Relaxed structures: RuRhAlSi

One point defect at a time was put into RuRhAlSi: Al vacancy; Ru-on-Al antisite; Al-on-Si antisite. The perfect cell has 32 atoms. Its lattice was held, and the atoms relaxed.

RuRhAlSi (F-43m), relaxed in PBEsol:
{"group": "F-43m", "cell": {"a": 5.875}, "sites": [["Al", "4d", 0.25, 0.25, 0.75], ["Rh", "4b", 0, 0, 0.5], ["Ru", "4a", 0, 0, 0], ["Si", "4c", 0.25, 0.25, 0.25]]}

A neutral Al vacancy in RuRhAlSi (F-43m), 32-atom cell, relaxed in r2SCAN:
{"group": "F-43m", "cell": {"a": 11.763}, "sites": [["Al", "4c", 0.25, 0.25, 0.25], ["Al", "24f", 0, 0, 0.2499], ["Rh", "16e", 0.1245, 0.1245, 0.8755], ["Rh", "16e", 0.126, 0.126, 0.374], ["Ru", "16e", 0.124, 0.124, 0.624], ["Ru", "16e", 0.1254, 0.1254, 0.1254], ["Si", "4a", 0, 0, 0], ["Si", "4b", 0, 0, 0.5], ["Si", "24g", 0.0053, 0.25, 0.75]]}

A neutral Al vacancy in RuRhAlSi (F-43m), 32-atom cell, relaxed in PBEsol:
{"group": "F-43m", "cell": {"a": 11.751}, "sites": [["Al", "4c", 0.25, 0.25, 0.25], ["Al", "24f", 0, 0, 0.25], ["Rh", "16e", 0.1247, 0.1247, 0.8753], ["Rh", "16e", 0.1261, 0.1261, 0.3739], ["Ru", "16e", 0.1241, 0.1241, 0.6241], ["Ru", "16e", 0.1253, 0.1253, 0.1253], ["Si", "4a", 0, 0, 0], ["Si", "4b", 0, 0, 0.5], ["Si", "24g", 0.0055, 0.25, 0.75]]}

A neutral Ru-on-Al antisite in RuRhAlSi (F-43m), 32-atom cell, relaxed in r2SCAN:
{"group": "F-43m", "cell": {"a": 11.763}, "sites": [["Al", "4c", 0.25, 0.25, 0.25], ["Al", "24f", 0, 0, 0.2504], ["Rh", "16e", 0.1204, 0.1204, 0.8796], ["Rh", "16e", 0.1242, 0.1242, 0.3758], ["Ru", "4d", 0.25, 0.25, 0.75], ["Ru", "16e", 0.1248, 0.1248, 0.6248], ["Ru", "16e", 0.1272, 0.1272, 0.1272], ["Si", "4a", 0, 0, 0], ["Si", "4b", 0, 0, 0.5], ["Si", "24g", 0.0031, 0.25, 0.75]]}

A neutral Ru-on-Al antisite in RuRhAlSi (F-43m), 32-atom cell, relaxed in PBEsol:
{"group": "F-43m", "cell": {"a": 11.751}, "sites": [["Al", "4c", 0.25, 0.25, 0.25], ["Al", "24f", 0, 0, 0.2504], ["Rh", "16e", 0.1207, 0.1207, 0.8793], ["Rh", "16e", 0.1241, 0.1241, 0.3759], ["Ru", "4d", 0.25, 0.25, 0.75], ["Ru", "16e", 0.1253, 0.1253, 0.6253], ["Ru", "16e", 0.127, 0.127, 0.127], ["Si", "4a", 0, 0, 0], ["Si", "4b", 0, 0, 0.5], ["Si", "24g", 0.0032, 0.25, 0.75]]}

A neutral Al-on-Si antisite in RuRhAlSi (F-43m), 32-atom cell, relaxed in r2SCAN:
{"group": "F-43m", "cell": {"a": 11.763}, "sites": [["Al", "4a", 0, 0, 0], ["Al", "4c", 0.25, 0.25, 0.25], ["Al", "4d", 0.25, 0.25, 0.75], ["Al", "24f", 0, 0, 0.2483], ["Rh", "16e", 0.1241, 0.1241, 0.3759], ["Rh", "16e", 0.1264, 0.1264, 0.8736], ["Ru", "16e", 0.1248, 0.1248, 0.6248], ["Ru", "16e", 0.1274, 0.1274, 0.1274], ["Si", "4b", 0, 0, 0.5], ["Si", "24g", 0, 0.25, 0.25]]}

A neutral Al-on-Si antisite in RuRhAlSi (F-43m), 32-atom cell, relaxed in PBEsol:
{"group": "F-43m", "cell": {"a": 11.751}, "sites": [["Al", "4a", 0, 0, 0], ["Al", "4c", 0.25, 0.25, 0.25], ["Al", "4d", 0.25, 0.25, 0.75], ["Al", "24f", 0, 0, 0.2482], ["Rh", "16e", 0.1241, 0.1241, 0.3759], ["Rh", "16e", 0.1264, 0.1264, 0.8736], ["Ru", "16e", 0.1248, 0.1248, 0.6248], ["Ru", "16e", 0.1274, 0.1274, 0.1274], ["Si", "4b", 0, 0, 0.5], ["Si", "24g", 0, 0.25, 0.25]]}
